Relaxed structures: SiSn

The crystal structure of SiSn was changed from P-3m1 to NiAs type, CsCl type, wurtzite or zinc blende. The composition was held, and the atoms and the lattice relaxed within each structure's symmetry.

SiSn (P63/mmc), relaxed in PBEsol (GPAW):
{"group": "P6_3/mmc", "cell": {"a": 3.79, "c": 7.034}, "sites": [["Si", "2c", "1/3", "2/3", 0.25], ["Sn", "2a", 0, 0, 0]]}
